Relaxed structures from a DFT study of As on O's site in GeO2 (P3121)

They can include metastable forms and reference structures, such as a clean host or a free molecule. Learned potentials proposed many of the starting structures, and made any amorphous part.

A periodic cell (AsGe24O47, charge +3), relaxed in r2SCAN:
72
Lattice="-4.9875 -8.6387 0 -9.9751 0 0 0 0 -11.3487" pbc="T T T"
Ge -8.599 -6.304 -11.308
O -4.339 -4.763 -11.027
O -1.68 -0.376 -10.88
O -6.596 -0.302 -10.888
O -9.148 -4.715 -10.829
O -6.428 -3.083 -10.319
Ge -5.941 -4.791 -10.249
O -13.757 -7.314 -10.011
O -11.183 -2.964 -9.917
O -8.597 -7.271 -9.84
Ge -7.726 -0.017 -9.566
Ge -10.214 -4.353 -9.464
Ge -2.706 -0.103 -9.487
O -8.742 -1.387 -9.109
O -11.276 -5.675 -9.024
O -3.807 -1.406 -9.05
O -11.85 -8.302 -8.064
O -9.133 -4.005 -8.078
O -6.685 -8.574 -8.038
O -4.378 -3.882 -7.995
As -5.952 -4.497 -7.653
Ge -8.612 -2.375 -7.683
Ge -11.224 -6.729 -7.612
Ge -3.615 -2.326 -7.572
O -6.873 -2.638 -7.15
O -9.589 -7.013 -7.03
O -1.988 -2.713 -7.033
O -4.666 -7.007 -6.896
Ge -6.256 -7.696 -6.608
O -12.061 -5.918 -6.279
O -9.432 -1.66 -6.287
O -4.441 -1.548 -6.217
O -7.141 -6.297 -6.035
Ge -11.044 -2.052 -5.697
Ge -6.094 -1.785 -5.682
Ge -8.865 -6.297 -5.612
Ge -3.671 -6.222 -5.624
O -4.453 -4.672 -5.271
O -6.87 -0.28 -5.275
O -1.631 -0.313 -5.254
O -9.295 -4.657 -5.187
O -6.328 -2.895 -4.345
O -8.963 -7.405 -4.23
O -13.793 -7.216 -4.185
O -11.234 -2.911 -4.203
Ge -12.751 -8.58 -3.765
Ge -5.294 -4.203 -3.77
Ge -7.756 -8.557 -3.719
Ge -10.21 -4.271 -3.71
O -3.571 -1.419 -3.404
O -11.221 -5.642 -3.301
O -8.845 -1.256 -3.34
O -6.346 -5.502 -3.192
O -4.159 -3.933 -2.459
O -11.634 -8.273 -2.435
O -6.708 -8.152 -2.382
O -9.146 -3.923 -2.366
Ge -8.552 -2.317 -1.952
Ge -11.003 -6.716 -1.916
Ge -5.991 -6.618 -1.887
Ge -3.476 -2.402 -1.916
O -6.827 -2.45 -1.65
O -9.31 -6.964 -1.416
O -4.348 -6.993 -1.446
O -1.82 -2.662 -1.394
O -4.347 -1.621 -0.597
O -11.8 -6.017 -0.501
O -9.31 -1.671 -0.495
O -6.833 -5.941 -0.36
Ge -6.045 -1.849 -0.181
Ge -13.477 -6.27 -0.055
Ge -10.976 -1.942 0

A periodic cell (AsGe24O47, charge +3), relaxed in DD-RSH-CAM:
72
Lattice="-4.9875 -8.6387 0 -9.9751 0 0 0 0 -11.3487" pbc="T T T"
Ge -8.571 -6.335 -11.288
Ge -10.997 -1.992 -11.338
O -4.364 -4.892 -11.002
O -6.591 -0.393 -10.851
O -1.668 -0.493 -10.787
O -9.107 -4.816 -10.742
O -6.376 -3.107 -10.477
Ge -5.938 -4.755 -10.322
O -13.663 -7.384 -10.078
O -11.089 -3.035 -9.972
O -8.494 -7.341 -9.909
Ge -7.662 -0.024 -9.562
Ge -10.157 -4.365 -9.455
Ge -2.655 -0.121 -9.448
O -11.178 -5.635 -8.953
O -3.738 -1.365 -8.974
O -8.636 -1.347 -9.046
O -11.804 -8.217 -8.132
O -9.117 -3.924 -8.129
O -6.699 -8.499 -8.018
O -4.508 -3.765 -7.987
As -6.018 -4.452 -7.719
Ge -8.63 -2.348 -7.681
Ge -11.233 -6.696 -7.605
Ge -3.693 -2.283 -7.54
O -6.952 -2.648 -7.109
O -9.676 -6.965 -6.945
O -2.124 -2.627 -6.945
O -4.706 -7.092 -6.757
Ge -6.28 -7.715 -6.59
O -12.168 -5.976 -6.354
O -9.536 -1.707 -6.365
O -4.566 -1.563 -6.25
O -7.196 -6.383 -6.064
Ge -11.084 -2.039 -5.707
Ge -6.15 -1.841 -5.676
Ge -8.859 -6.35 -5.591
Ge -3.687 -6.268 -5.605
O -1.636 -0.319 -5.265
O -4.436 -4.768 -5.216
O -6.908 -0.397 -5.216
O -9.269 -4.764 -5.127
O -6.246 -2.965 -4.398
O -8.894 -7.462 -4.27
O -11.132 -2.943 -4.283
O -13.656 -7.206 -4.181
Ge -5.242 -4.219 -3.785
Ge -12.701 -8.564 -3.745
Ge -7.705 -8.553 -3.743
Ge -10.157 -4.263 -3.731
O -3.429 -1.396 -3.373
O -8.806 -1.153 -3.274
O -11.117 -5.576 -3.219
O -6.254 -5.445 -3.123
O -11.591 -8.175 -2.491
O -4.161 -3.831 -2.52
O -6.747 -8.029 -2.438
O -9.142 -3.8 -2.446
Ge -8.592 -2.25 -1.963
Ge -10.998 -6.675 -1.905
Ge -6.019 -6.579 -1.873
Ge -3.477 -2.371 -1.937
O -6.911 -2.327 -1.658
O -4.439 -6.98 -1.409
O -9.368 -6.897 -1.336
O -1.903 -2.627 -1.326
O -4.417 -1.639 -0.7
O -11.894 -6.078 -0.561
O -9.395 -1.727 -0.538
O -6.849 -5.939 -0.361
Ge -6.06 -1.838 -0.254
Ge -13.51 -6.342 -0.08

A periodic cell (AsGe24O47, charge -1), relaxed in DD-RSH-CAM:
72
Lattice="-4.9875 -8.6387 0 -9.9751 0 0 0 0 -11.3487" pbc="T T T"
Ge -8.534 -6.313 -11.184
O -4.195 -4.679 -10.888
O -6.736 -0.307 -10.885
O -9.344 -4.816 -10.815
O -1.703 -0.46 -10.801
O -8.829 -7.605 -10.057
O -11.281 -3.05 -10.075
O -13.686 -7.272 -10.024
O -5.958 -2.748 -9.999
Ge -12.674 -8.553 -9.502
Ge -10.271 -4.29 -9.469
Ge -5.216 -4.255 -9.529
Ge -2.693 -0.089 -9.431
O -8.665 -1.221 -8.973
O -11.214 -5.594 -8.888
As -7.085 -5.376 -8.939
O -3.664 -1.41 -8.945
O -4.161 -3.954 -8.169
O -11.704 -8.155 -8.138
O -9.452 -3.688 -8.088
O -6.728 -8.442 -8.019
Ge -11.109 -6.658 -7.55
Ge -3.616 -2.448 -7.584
Ge -8.663 -2.254 -7.599
Ge -6.19 -6.861 -7.478
O -4.531 -7.028 -6.982
O -9.504 -6.876 -6.984
O -7.084 -2.527 -7.003
O -2.044 -2.689 -6.946
O -4.543 -1.789 -6.287
O -9.537 -1.624 -6.259
O -12.02 -6.072 -6.221
O -6.951 -6.48 -5.938
Ge -3.658 -6.321 -5.69
Ge -11.113 -1.973 -5.684
Ge -6.136 -1.963 -5.693
Ge -8.616 -6.375 -5.595
O -4.275 -4.807 -5.163
O -9.129 -4.817 -5.095
O -1.786 -0.494 -5.133
O -6.684 -0.445 -5.108
O -6.217 -3.047 -4.358
O -8.85 -7.446 -4.263
O -13.629 -7.32 -4.29
O -11.09 -3.036 -4.331
Ge -12.612 -8.589 -3.754
Ge -10.097 -4.309 -3.766
Ge -5.223 -4.333 -3.811
Ge -2.745 -0.023 -3.797
O -3.692 -1.364 -3.322
O -11.092 -5.57 -3.183
O -6.219 -5.602 -3.248
O -8.639 -1.213 -3.194
O -6.727 -8.199 -2.482
O -4.242 -3.876 -2.469
O -9.1 -3.817 -2.461
O -11.612 -8.143 -2.436
Ge -6.134 -6.69 -1.918
Ge -3.607 -2.374 -1.944
Ge -8.55 -2.309 -1.876
Ge -11.009 -6.645 -1.834
O -4.522 -6.894 -1.359
O -1.993 -2.575 -1.404
O -6.946 -2.499 -1.311
O -9.436 -6.87 -1.239
O -4.447 -1.594 -0.673
O -7.013 -6.052 -0.606
O -12 -6.024 -0.577
O -9.491 -1.756 -0.551
Ge -3.638 -6.218 -0.04
Ge -1.139 -1.963 -0.042
Ge -6.024 -1.786 -0.04

A periodic cell (AsGe24O47, charge +4, atomic moments summing to 0.6 μB), relaxed in r2SCAN:
72
Lattice="-4.9875 -8.6387 0 -9.9751 0 0 0 0 -11.3487" pbc="T T T"
Ge -13.453 -6.069 -11.337
O -6.855 -0.145 -11.037
O -9.16 -4.815 -10.861
O -3.742 -4.376 -10.913
O -1.568 -0.417 -10.873
Ge -4.48 -3.05 -10.115
O -6.221 -2.742 -10.12
O -8.688 -7.435 -9.911
O -13.812 -7.086 -9.932
O -11.122 -3.001 -9.915
Ge -12.83 -8.498 -9.578
Ge -10.178 -4.43 -9.49
Ge -2.63 -0.111 -9.534
O -3.581 -1.686 -9.164
O -8.852 -1.256 -9.145
O -11.299 -5.66 -8.967
O -4.569 -3.711 -8.251
O -11.81 -8.333 -8.151
O -9.106 -3.96 -8.124
O -1.966 -0.13 -7.898
Ge -8.716 -2.294 -7.75
As -6.27 -4.321 -7.698
Ge -11.226 -6.766 -7.598
Ge -3.58 -2.397 -7.454
O -6.967 -2.592 -7.159
O -9.596 -7.066 -7.025
O -4.667 -7.252 -6.87
O -2.009 -2.878 -6.913
Ge -6.303 -7.789 -6.594
O -12.117 -6.019 -6.278
O -9.506 -1.647 -6.312
O -4.498 -1.497 -6.282
O -7.139 -6.326 -6.117
Ge -6.136 -1.788 -5.673
Ge -8.853 -6.343 -5.621
Ge -3.729 -6.328 -5.639
Ge -11.051 -2.102 -5.611
O -4.412 -4.723 -5.317
O -6.901 -0.282 -5.285
O -9.366 -4.717 -5.218
O -1.706 -0.39 -5.23
O -6.294 -2.932 -4.371
O -8.919 -7.415 -4.216
O -13.85 -7.26 -4.154
O -11.264 -2.984 -4.135
Ge -12.802 -8.621 -3.769
Ge -5.278 -4.28 -3.821
Ge -7.732 -8.562 -3.653
Ge -10.282 -4.414 -3.722
O -8.846 -1.377 -3.448
O -11.273 -5.784 -3.3
O -6.347 -5.551 -3.252
O -3.69 -1.329 -3.233
O -6.52 -8.215 -2.459
O -4.184 -3.948 -2.479
O -11.717 -8.375 -2.404
O -9.193 -4.056 -2.394
Ge -8.6 -2.442 -2.066
Ge -11.056 -6.819 -1.874
Ge -6.008 -6.61 -1.87
Ge -3.504 -2.455 -1.888
O -6.877 -2.559 -1.656
O -9.377 -7.142 -1.394
O -4.323 -6.699 -1.399
O -1.861 -2.665 -1.347
O -9.261 -1.766 -0.569
O -11.762 -6.036 -0.466
O -6.871 -6.132 -0.414
O -4.467 -1.893 -0.4
Ge -6.337 -1.714 -0.24
Ge -8.562 -6.385 -0.019
Ge -10.9 -2 0

A periodic cell (AsGe24O47, charge +3), relaxed in r2SCAN:
72
Lattice="-4.9875 -8.6387 0 -9.9751 0 0 0 0 -11.3487" pbc="T T T"
Ge -8.588 -6.309 -11.314
Ge -10.967 -1.948 -11.341
O -4.333 -4.752 -11.026
O -1.657 -0.379 -10.865
O -6.598 -0.292 -10.895
O -9.13 -4.721 -10.821
O -6.437 -3.061 -10.35
Ge -5.955 -4.768 -10.288
O -13.739 -7.295 -9.991
O -11.176 -2.973 -9.912
O -8.583 -7.275 -9.846
Ge -7.719 -0.012 -9.563
Ge -10.206 -4.363 -9.464
Ge -2.701 -0.11 -9.483
O -8.758 -1.368 -9.109
O -3.8 -1.425 -9.068
O -11.261 -5.693 -9.031
O -11.826 -8.317 -8.064
O -9.127 -4 -8.079
O -6.708 -8.589 -8.012
O -4.43 -3.878 -7.987
As -6.026 -4.466 -7.681
Ge -8.643 -2.359 -7.684
Ge -11.212 -6.739 -7.611
Ge -3.636 -2.329 -7.577
O -6.895 -2.617 -7.166
O -9.571 -7.005 -7.033
O -2.019 -2.735 -7.016
O -4.636 -7.073 -6.865
Ge -6.247 -7.705 -6.601
O -12.059 -5.924 -6.289
O -9.469 -1.657 -6.29
O -4.46 -1.528 -6.234
O -7.119 -6.307 -6.01
Ge -11.077 -2.054 -5.686
Ge -6.106 -1.78 -5.689
Ge -8.852 -6.303 -5.606
Ge -3.662 -6.227 -5.614
O -4.443 -4.676 -5.277
O -6.897 -0.285 -5.279
O -9.288 -4.662 -5.189
O -1.644 -0.314 -5.245
O -6.331 -2.911 -4.368
O -8.97 -7.414 -4.228
O -11.233 -2.924 -4.196
O -13.762 -7.184 -4.149
Ge -12.752 -8.578 -3.753
Ge -5.284 -4.205 -3.78
Ge -7.754 -8.56 -3.722
Ge -10.202 -4.28 -3.71
O -3.557 -1.431 -3.409
O -11.213 -5.647 -3.298
O -8.864 -1.24 -3.33
O -6.333 -5.503 -3.194
O -4.168 -3.927 -2.454
O -11.615 -8.284 -2.438
O -6.719 -8.145 -2.376
O -9.135 -3.924 -2.37
Ge -8.551 -2.314 -1.957
Ge -11.003 -6.722 -1.915
Ge -5.981 -6.618 -1.887
Ge -3.47 -2.401 -1.915
O -6.818 -2.419 -1.68
O -9.309 -6.964 -1.417
O -4.349 -7.007 -1.427
O -1.819 -2.665 -1.384
O -4.339 -1.595 -0.609
O -11.799 -6.015 -0.502
O -9.299 -1.687 -0.486
O -6.824 -5.927 -0.362
Ge -6.04 -1.829 -0.207
Ge -13.475 -6.263 -0.048

A periodic cell (AsGe24O47, charge +1), relaxed in r2SCAN:
72
Lattice="-4.9875 -8.6387 0 -9.9751 0 0 0 0 -11.3487" pbc="T T T"
Ge -8.7 -6.351 -11.323
Ge -3.767 -6.155 -11.245
O -1.846 -0.448 -11.103
O -6.8 -0.226 -10.981
O -9.248 -4.765 -10.777
O -4.526 -4.682 -10.708
O -11.298 -2.969 -9.989
O -8.769 -7.459 -9.943
O -6.215 -2.625 -9.881
O -13.88 -7.317 -9.772
Ge -2.681 -0.16 -9.578
Ge -10.286 -4.287 -9.431
Ge -7.621 -0.016 -9.448
Ge -5.415 -4.076 -9.247
O -11.317 -5.596 -8.876
O -3.743 -1.364 -8.899
O -8.748 -1.253 -8.938
Ge -5.306 -7.182 -8.399
As -7.13 -5.557 -8.357
O -1.331 -0.005 -8.421
O -11.573 -8.263 -8.097
O -9.216 -3.871 -8.066
O -4.146 -3.933 -8.015
Ge -11.056 -6.682 -7.504
Ge -3.503 -2.39 -7.484
Ge -8.575 -2.311 -7.531
O -9.369 -6.883 -7.061
O -6.879 -2.553 -7.108
O -4.227 -7.32 -7.019
O -1.837 -2.674 -7.015
O -7.011 -5.558 -6.526
O -11.894 -6.06 -6.087
O -9.346 -1.686 -6.089
O -4.372 -1.69 -6.115
Ge -13.581 -6.36 -5.667
Ge -8.536 -6.083 -5.718
Ge -6.055 -1.924 -5.662
Ge -11.022 -1.939 -5.615
O -4.326 -4.809 -5.257
O -1.705 -0.348 -5.253
O -9.342 -4.624 -5.17
O -6.691 -0.366 -5.144
O -8.584 -7.154 -4.326
O -6.29 -3.036 -4.313
O -13.801 -7.354 -4.227
O -11.28 -2.946 -4.19
Ge -7.697 -8.6 -3.859
Ge -5.242 -4.359 -3.812
Ge -7.759 -0.047 -3.77
Ge -10.294 -4.329 -3.707
O -3.796 -1.26 -3.368
O -6.296 -5.654 -3.26
O -8.765 -1.415 -3.317
O -11.384 -5.613 -3.191
O -6.716 -8.295 -2.422
O -4.219 -3.929 -2.442
O -11.825 -8.272 -2.322
O -9.206 -4.024 -2.346
Ge -3.591 -2.346 -1.989
Ge -6.165 -6.727 -1.864
Ge -8.558 -2.449 -1.903
Ge -11.256 -6.693 -1.801
O -1.946 -2.736 -1.48
O -9.579 -6.981 -1.35
O -6.884 -2.638 -1.394
O -4.52 -6.959 -1.26
O -4.397 -1.62 -0.585
O -9.393 -1.766 -0.504
O -7.017 -6.099 -0.442
O -12.054 -6.014 -0.352
Ge -11.087 -2.003 -0.116
Ge -6.066 -1.795 -0.081

A periodic cell (AsGe24O47, charge +2, atomic moments summing to 0.8 μB), relaxed in r2SCAN:
72
Lattice="-4.9875 -8.6387 0 -9.9751 0 0 0 0 -11.3487" pbc="T T T"
Ge -1.171 -1.838 -11.315
O -4.088 -4.612 -10.888
O -6.676 -0.413 -10.885
O -9.266 -4.556 -10.825
O -1.759 -0.268 -10.695
O -13.655 -7.294 -9.936
O -8.862 -7.139 -9.936
O -6.28 -3.063 -9.918
O -11.379 -2.893 -9.916
Ge -7.961 -8.578 -9.464
Ge -5.089 -4.277 -9.468
Ge -10.341 -4.225 -9.459
Ge -7.609 -0.059 -9.464
O -5.922 -5.767 -9.019
O -11.311 -5.614 -8.986
O -8.763 -1.276 -8.917
O -3.96 -1.25 -8.9
Ge -5.251 -7.369 -8.527
O -4.096 -3.912 -8.064
O -11.666 -8.261 -8.045
O -7.127 -7.811 -7.99
O -9.342 -3.89 -8.023
Ge -11.126 -6.655 -7.573
As -7.972 -6.131 -7.537
Ge -8.6 -2.362 -7.516
Ge -3.6 -2.32 -7.517
O -9.453 -6.947 -7.058
O -6.931 -2.69 -7.056
O -1.889 -2.349 -7.136
O -4.47 -7.188 -6.959
O -11.948 -5.966 -6.188
O -9.382 -1.685 -6.096
O -4.435 -1.73 -6.088
Ge -13.596 -6.331 -5.683
Ge -6.125 -1.952 -5.653
Ge -11.062 -1.905 -5.62
O -4.395 -4.793 -5.282
O -6.796 -0.398 -5.194
Ge -7.792 -6.015 -4.964
O -1.696 -0.365 -5.034
O -8.942 -4.655 -4.909
O -11.317 -3.106 -4.356
O -6.308 -3.026 -4.253
O -13.755 -7.289 -4.211
O -8.653 -7.292 -4.074
Ge -5.223 -4.326 -3.809
Ge -7.782 -0.046 -3.77
Ge -10.218 -4.328 -3.725
Ge -2.756 -0.104 -3.651
O -6.372 -5.695 -3.385
O -11.259 -5.695 -3.336
O -8.842 -1.358 -3.262
O -3.837 -1.423 -3.255
O -11.723 -8.343 -2.385
O -4.248 -4.059 -2.372
O -6.739 -8.339 -2.238
O -9.383 -3.923 -2.217
Ge -11.079 -6.77 -1.954
Ge -6.183 -6.725 -1.855
Ge -3.632 -2.477 -1.851
Ge -8.68 -2.361 -1.817
O -9.417 -6.951 -1.397
O -4.499 -6.899 -1.382
O -7.001 -2.676 -1.373
O -1.944 -2.565 -1.377
O -11.873 -6.085 -0.523
O -6.994 -5.904 -0.527
O -4.442 -1.794 -0.445
O -9.467 -1.585 -0.426
Ge -13.547 -6.2 -0.061
Ge -8.682 -6.111 -0.045
Ge -6.126 -2.027 0.001
